Hexagonal YRu3AlBi from first principles

The starting structure is that of LaRu3Si2 (P6/mmm), with La replaced by Y and Si replaced by equal parts of Al and Bi in one ordered arrangement.

How was it computed?
Structure relaxed by PBEsol in our DFT code. Also run on that structure: MGGAC (VASP). Relaxed separately: the hybrid HSE06 (our DFT code) and the machine-learned potential PET-OMat-S.

Computing times, on virtual CPUs of a shared Intel Xeon server
Method | k-points | One run
PBEsol (our DFT code) | 7×7×9 | 2.3 min on 2 CPUs
MGGAC (VASP) | 7×7×9 | not given
revTPSS (VASP) | 7×7×9 | not given
HSEsol (our DFT code) | 6×6×7 | 12 min on 6 CPUs
HSE06 (our DFT code) | 6×6×7 | 2.7 min on 16 CPUs
RPA@r2SCAN (VASP) | n/a | not given
PET-OMat-S | n/a | under 1 s on 1 CPU
PBEsol+DMFT (w2dynamics) | 12×10×10 | not given
One run is the wall time to compute the 6-atom cell from scratch, at fixed geometry with those k-points, plus any analysis of its bands, orbitals and charges, which differs between methods. The RPA's time for a cell covers about twenty starts of its program, on the primitive cell and several k-meshes, which count as one run. DMFT's k-points and times are for primitive cells, which can have fewer atoms, and one run covers its bands and all the iterations of its loop.

A machine-learned potential finds that this structure, once disturbed, distorts and gains at least 23 meV per atom. HSE06 tends to make a metal's bands too wide and its moments too large, so a GGA is often nearer to measurement. MGGAC is a meta-GGA whose exchange comes from a model hole and depends on the kinetic energy density alone. The density of states is a broadened average over interpolated bands, and can be 20% or more from the value at the Fermi level itself. The spins were started parallel, and another order may lie lower.

What does the calculation predict?
Property | PBEsol | HSE06 | PET-OMat-S | MGGAC
Formation energy (eV/atom) | −0.055 | n/a | −0.060 | n/a
Spin moment per atom (μB) | 0.07 | 0.25 | n/a | 0.25
Volume per atom (Å³) | 18.50 | n/a | 19.15 | n/a
Density of states at E_F (states/eV per atom) | 1.02 | 0.48 | n/a | 0.82

It has no band gap in PBEsol, and the states at the Fermi level are mainly Ru d. It has none in HSEsol or HSE06 either. Dynamical mean-field theory (PBEsol+DMFT in w2dynamics; U = 4.7 eV and J = 0.62 eV on Ru d) describes the paramagnet at 600 K. Such results depend on U and J. The paramagnet is a Fermi liquid. It has a mass enhancement of 1.4 and no large unscreened d moment.

What is known of its stability?
At 0 K, PET-OMat-S finds it unstable, with imaginary vibration at the zone centre (down to 73i cm⁻¹). The RPA's numerical error is about 5 meV per atom in a crystal with a clear gap and 15 in one without, or at times three times that, so it doesn't resolve smaller differences. In RPA@r2SCAN (VASP), at the PBEsol geometry and so with some strain energy, this crystal's formation energy from the elements is −0.101 eV/atom.

Where are the atoms?
The crystal is hexagonal (P-6m2). Its primitive cell in fractional coordinates:
a, b, c = 5.623, 5.623, 4.053 Å; α, β, γ = 90°, 90°, 120°
Al 0 0 0
Y 0.6667 0.3333 0
Ru 0.687 0.8435 0.5
Ru 0.1565 0.8435 0.5
Ru 0.1565 0.313 0.5
Bi 0.3333 0.6667 0